Relaxed structures: AgCuIn4

Films of AgCuIn4 with (100) faces were cut to different thicknesses. Each has the bulk's composition, and bare surfaces. The in-plane lattice was held at the bulk's, and all atoms relaxed.

The (100) surface of AgCuIn4 (I422), 13.8 Å film, relaxed in PBE:
24
Lattice="5.5693 0 0 0 6.8711 0 0 0 25.5166" pbc="T T F"
In 1.788 1.291 6.503
In 3.782 5.58 6.503
Ag 0 3.436 7.525
Cu 2.785 3.436 7.91
In 4.261 1.077 8.641
In 1.309 5.794 8.641
In 1.355 2.295 9.957
In 4.214 4.576 9.957
Cu 0 0 11.016
Ag 2.785 0 11.045
In 4.178 2.338 12.092
In 1.391 4.533 12.092
In 1.394 1.097 13.424
In 4.176 5.774 13.424
Ag 0 3.436 14.472
Cu 2.785 3.436 14.501
In 4.14 1.14 15.56
In 1.43 5.731 15.56
In 1.476 2.358 16.876
In 4.093 4.513 16.876
Cu 0 0 17.606
Ag 2.785 0 17.992
In 4.572 2.145 19.014
In 0.997 4.726 19.014
